Relaxed structures: Ta4Nb3C7

The amount of Ti in Ta4Nb3C7 was varied, by putting it in place of one Ta atom (site 1 of 2) in cells of 42 and 14 atoms. In each cell the atoms and the lattice relaxed.

Ta4Nb3C7 (R-3m), relaxed in HSE12s:
{"group": "R-3m", "cell": {"a": 3.141, "c": 53.936}, "sites": [["C", "3a", 0, 0, 0], ["C", "6c", 0, 0, 0.1426], ["C", "6c", 0, 0, 0.286], ["C", "6c", 0, 0, 0.4288], ["Nb", "3b", 0, 0, 0.5], ["Nb", "6c", 0, 0, 0.0713], ["Ta", "6c", 0, 0, 0.2143], ["Ta", "6c", 0, 0, 0.3574]]}

Ti substituting for Ta (site 1 of 2) in Ta4Nb3C7 (R-3m), 8.33% Ti, relaxed in r2SCAN:
42
Lattice="-4.7367 2.735 -0.0008 -0.0002 5.4695 0.0008 -1.5834 -0.9142 -18.0455" pbc="T T T"
C -1.583 -0.913 -18.041
C -3.163 1.82 -18.041
C -4.741 4.555 -18.041
Ta -1.585 0.908 -16.733
Ta -3.164 3.643 -16.733
Ta -4.742 6.378 -16.733
C -4.741 2.733 -15.481
C -1.583 2.733 -15.486
C -3.162 5.467 -15.48
Nb -3.15 1.828 -14.177
Nb -1.582 4.545 -14.176
Nb -4.749 4.562 -14.177
C -1.582 0.92 -12.859
C -3.152 3.64 -12.859
C -4.749 6.374 -12.859
Ta -4.74 2.733 -11.6
Ti -1.582 2.733 -11.601
Ta -3.161 5.468 -11.599
C -3.15 1.828 -10.347
C -1.582 4.545 -10.346
C -4.749 4.562 -10.347
Nb -1.581 0.923 -9.035
Nb -3.149 3.639 -9.035
Nb -4.751 6.373 -9.036
C -4.739 2.734 -7.723
C -1.581 2.734 -7.716
C -3.16 5.468 -7.722
Ta -3.159 1.822 -6.458
Ta -4.738 4.558 -6.457
Ta -1.58 4.557 -6.456
C -1.58 0.91 -5.181
C -3.16 3.646 -5.181
C -4.737 6.381 -5.181
Nb -4.738 2.733 -3.857
Nb -1.581 2.734 -3.857
Nb -3.16 5.469 -3.856
C -3.159 1.823 -2.552
C -4.737 4.558 -2.552
C -1.58 4.558 -2.551
Ta -1.578 0.913 -1.301
Ta -3.156 3.647 -1.301
Ta -4.736 6.382 -1.3

Ti substituting for Ta (site 1 of 2) in Ta4Nb3C7 (R-3m), 8.33% Ti, relaxed in PBEsol:
42
Lattice="-4.7085 2.7189 -0.0009 -0.0004 5.4372 0.0009 -1.5747 -0.9091 -17.9319" pbc="T T T"
C -1.575 -0.909 -17.926
C -3.145 1.809 -17.926
C -4.714 4.528 -17.926
Ta -1.575 0.902 -16.63
Ta -3.146 3.622 -16.63
Ta -4.712 6.342 -16.63
C -4.713 2.716 -15.375
C -1.574 2.716 -15.378
C -3.144 5.435 -15.374
Nb -3.136 1.814 -14.082
Nb -4.719 4.533 -14.082
Nb -1.574 4.521 -14.081
C -1.573 0.918 -12.779
C -3.131 3.616 -12.779
C -4.725 6.334 -12.779
Ta -4.712 2.717 -11.527
Ti -1.573 2.717 -11.527
Ta -3.142 5.435 -11.526
C -3.129 1.818 -10.279
C -4.724 4.537 -10.279
C -1.573 4.515 -10.278
Nb -1.572 0.913 -8.98
Nb -3.134 3.619 -8.98
Nb -4.718 6.338 -8.98
C -4.711 2.718 -7.681
C -1.572 2.717 -7.676
C -3.141 5.436 -7.68
Ta -3.142 1.811 -6.416
Ta -4.71 4.53 -6.417
Ta -1.572 4.531 -6.416
C -1.571 0.905 -5.145
C -3.141 3.624 -5.145
C -4.71 6.343 -5.145
Nb -4.711 2.72 -3.838
Nb -1.57 2.719 -3.838
Nb -3.14 5.435 -3.837
C -3.14 1.812 -2.544
C -4.71 4.531 -2.544
C -1.57 4.53 -2.543
Ta -1.569 0.906 -1.289
Ta -3.139 3.625 -1.289
Ta -4.71 6.343 -1.288

Ti substituting for Ta (site 1 of 2) in Ta4Nb3C7 (R-3m), 8.33% Ti, relaxed in r2SCAN+SOC:
42
Lattice="-4.7354 2.7343 -0.0008 -0.0003 5.4682 0.0008 -1.5829 -0.9139 -18.0425" pbc="T T T"
C -1.583 -0.913 -18.038
C -3.162 1.82 -18.038
C -4.739 4.554 -18.038
Ta -1.584 0.908 -16.731
Ta -3.163 3.642 -16.731
Ta -4.74 6.377 -16.731
C -4.74 2.732 -15.48
C -1.582 2.732 -15.484
C -3.161 5.466 -15.479
Nb -3.15 1.827 -14.175
Nb -1.581 4.544 -14.174
Nb -4.748 4.561 -14.175
C -1.581 0.92 -12.857
C -3.151 3.639 -12.857
C -4.748 6.373 -12.857
Ta -4.739 2.733 -11.598
Ti -1.582 2.732 -11.599
Ta -3.16 5.466 -11.597
C -3.15 1.827 -10.346
C -1.581 4.545 -10.345
C -4.747 4.561 -10.346
Nb -1.581 0.923 -9.034
Nb -3.148 3.638 -9.034
Nb -4.75 6.372 -9.034
C -4.737 2.733 -7.721
C -1.581 2.733 -7.714
C -3.159 5.467 -7.72
Ta -3.158 1.822 -6.457
Ta -4.737 4.557 -6.456
Ta -1.58 4.556 -6.455
C -1.58 0.91 -5.181
C -3.159 3.645 -5.181
C -4.736 6.38 -5.181
Nb -4.737 2.733 -3.856
Nb -1.581 2.733 -3.857
Nb -3.159 5.468 -3.855
C -3.158 1.822 -2.551
C -4.736 4.557 -2.551
C -1.579 4.557 -2.55
Ta -1.578 0.913 -1.3
Ta -3.156 3.646 -1.3
Ta -4.735 6.38 -1.299

Ti substituting for Ta (site 1 of 2) in Ta4Nb3C7 (R-3m), 8.33% Ti, relaxed in HSE06:
42
Lattice="-4.7158 2.7224 -0.0005 0.0002 5.4452 0.0005 -1.5749 -0.9093 -17.9605" pbc="T T T"
C -1.575 -0.909 -17.955
C -3.147 1.813 -17.955
C -4.718 4.535 -17.955
Ta -1.578 0.904 -16.648
Ta -3.15 3.627 -16.648
Ta -4.721 6.35 -16.648
C -4.718 2.721 -15.398
C -1.574 2.721 -15.404
C -3.146 5.444 -15.398
Nb -3.134 1.82 -14.109
Nb -4.725 4.542 -14.109
Nb -1.572 4.527 -14.108
C -1.574 0.922 -12.799
C -3.132 3.621 -12.799
C -4.732 6.343 -12.799
Ta -4.719 2.722 -11.543
Ti -1.574 2.721 -11.546
Ta -3.146 5.443 -11.543
C -3.131 1.822 -10.295
C -4.732 4.545 -10.296
C -1.574 4.52 -10.295
Nb -1.573 0.919 -8.992
Nb -3.135 3.623 -8.992
Nb -4.731 6.344 -8.993
C -4.717 2.722 -7.694
C -1.573 2.722 -7.687
C -3.145 5.444 -7.693
Ta -3.144 1.815 -6.431
Ta -4.716 4.538 -6.429
Ta -1.571 4.537 -6.428
C -1.573 0.906 -5.153
C -3.145 3.63 -5.153
C -4.715 6.353 -5.154
Nb -4.717 2.719 -3.839
Nb -1.575 2.721 -3.84
Nb -3.147 5.446 -3.839
C -3.144 1.815 -2.548
C -4.716 4.537 -2.549
C -1.572 4.537 -2.549
Ta -1.57 0.909 -1.299
Ta -3.141 3.631 -1.299
Ta -4.713 6.354 -1.298

Ti substituting for Ta (site 1 of 2) in Ta4Nb3C7 (R-3m), 25% Ti, relaxed in r2SCAN:
14
Lattice="1.5749 2.7277 0 -1.5749 2.7277 0 0 -1.8185 17.9965" pbc="T T T"
C 0 0 0.015
Ta 0 1.818 1.328
C 0 3.637 2.584
Nb 0 0 3.894
C 0 1.818 5.189
Ti 0 3.637 6.428
C 0 0 7.659
Nb 0 1.818 8.952
C 0 3.637 10.271
Ta 0 0 11.535
C 0 1.818 12.817
Nb 0 3.637 14.143
C 0 0 15.453
Ta 0 1.818 16.709

Ti substituting for Ta (site 1 of 2) in Ta4Nb3C7 (R-3m), 25% Ti, relaxed in PBEsol:
14
Lattice="1.5651 2.7108 0 -1.5651 2.7108 0 0 -1.8072 17.8797" pbc="T T T"
C 0 0 0.018
Ta 0 1.807 1.318
C 0 3.614 2.58
Nb 0 0 3.879
C 0 1.807 5.162
Ti 0 3.614 6.387
C 0 0 7.604
Nb 0 1.807 8.887
C 0 3.614 10.193
Ta 0 0 11.459
C 0 1.807 12.735
Nb 0 3.614 14.045
C 0 0 15.345
Ta 0 1.807 16.606

Ti substituting for Ta (site 1 of 2) in Ta4Nb3C7 (R-3m), 25% Ti, relaxed in r2SCAN+SOC:
14
Lattice="1.5745 2.7272 0 -1.5745 2.7272 0 0 -1.8181 17.9938" pbc="T T T"
C 0 0 0.015
Ta 0 1.818 1.327
C 0 3.636 2.582
Nb 0 0 3.893
C 0 1.818 5.188
Ti 0 3.636 6.427
C 0 0 7.658
Nb 0 1.818 8.95
C 0 3.636 10.27
Ta 0 0 11.534
C 0 1.818 12.815
Nb 0 3.636 14.141
C 0 0 15.451
Ta 0 1.818 16.707

Ti substituting for Ta (site 1 of 2) in Ta4Nb3C7 (R-3m), 25% Ti, relaxed in HSE06:
14
Lattice="1.5677 2.7154 0 -1.5677 2.7154 0 0 -1.8102 17.9001" pbc="T T T"
C 0 0 0.017
Ta 0 1.81 1.329
C 0 3.62 2.581
Nb 0 0 3.87
C 0 1.81 5.168
Ti 0 3.62 6.396
C 0 0 7.613
Nb 0 1.81 8.91
C 0 3.62 10.208
Ta 0 0 11.466
C 0 1.81 12.753
Nb 0 3.62 14.074
C 0 0 15.359
Ta 0 1.81 16.608

Ti substituting for Ta (site 1 of 2) in Ta4Nb3C7 (R-3m), 25% Ti, relaxed in HSE12s:
14
Lattice="1.5652 2.7109 0 -1.5652 2.7109 0 0 -1.8073 17.8743" pbc="T T T"
C 0 0 0.017
Ta 0 1.807 1.327
C 0 3.615 2.579
Nb 0 0 3.866
C 0 1.807 5.162
Ti 0 3.615 6.386
C 0 0 7.601
Nb 0 1.807 8.896
C 0 3.615 10.191
Ta 0 0 11.45
C 0 1.807 12.735
Nb 0 3.615 14.052
C 0 0 15.336
Ta 0 1.807 16.586
